Computed properties of LaEr2NC2 (P-3m1)

LaEr2NC2 was derived from LaSc2NO2 (P-3m1) by replacing O by C, then replacing Sc by Er.

Method
We optimised the atoms and lattice with plane-wave PBEsol in our DFT code, keeping the symmetry. For comparison we relaxed it with the hybrid HSE06 (our DFT code) and the machine-learned potential MACE-MPA-0.

Computing times, on virtual CPUs of a shared AMD EPYC server
Method | k-points | One run
PBEsol (our DFT code) | 13×13×5 | 70 s on 4 CPUs
r2SCAN (our DFT code) | 13×13×5 | 1.8 min on 2 CPUs
HSE06 (our DFT code) | 11×11×4 | 3.2 min on 16 CPUs
MACE-MPA-0 | n/a | under 1 s on 1 CPU
One run is the wall time to compute the 6-atom cell from scratch, at fixed geometry with those k-points, plus any analysis of its bands, orbitals and charges, which differs between methods.

The formation energy's elemental references include diamond-cubic C. PBEsol: Without U the 4f levels lie too near the Fermi level. HSE06: An open 4f shell can settle in one of several states, which need not be the lowest. HSE06 tends to make a metal's bands too wide and its moments too large, so a GGA is often nearer to measurement. The density of states is a broadened average over interpolated bands, and can be 20% or more from the value at the Fermi level itself. The spins were started parallel, and another order may lie lower.

Properties
Formation energy (eV/atom): PBEsol gives −0.302, MACE-MPA-0 gives −0.473
Spin moment per atom (μB): PBEsol gives 1.09, HSE06 gives 1.33
Volume per atom (Å³): PBEsol gives 15.76, HSE06 gives 16.78, MACE-MPA-0 gives 16.74
Bulk modulus (GPa): MACE-MPA-0 gives 102
Density of states at E_F (states/eV per atom): PBEsol gives 2.44, HSE06 gives 0.35

It has no band gap in PBEsol, and the states at the Fermi level are mainly Er f. It has none in HSE06 either. All-electron PBEsol in the program FLEUR disagrees on the density of states at E_F, giving 4.91 states/eV per atom.

Stability
At 0 K, MACE-MPA-0 finds it unstable, with imaginary vibration in a supercell of 24 atoms (down to 66i cm⁻¹).

Structure
The crystal is trigonal (P-3m1). Its primitive cell in extended XYZ format, in Å:
6
Lattice="3.522 0 0 -1.761 3.0501 0 0 0 8.8009" pbc="T T T"
N 0 0 4.4
C 0 2.033 7.097
C 1.761 1.017 1.704
Er 0 2.033 3.068
Er 1.761 1.017 5.732
La 0 0 0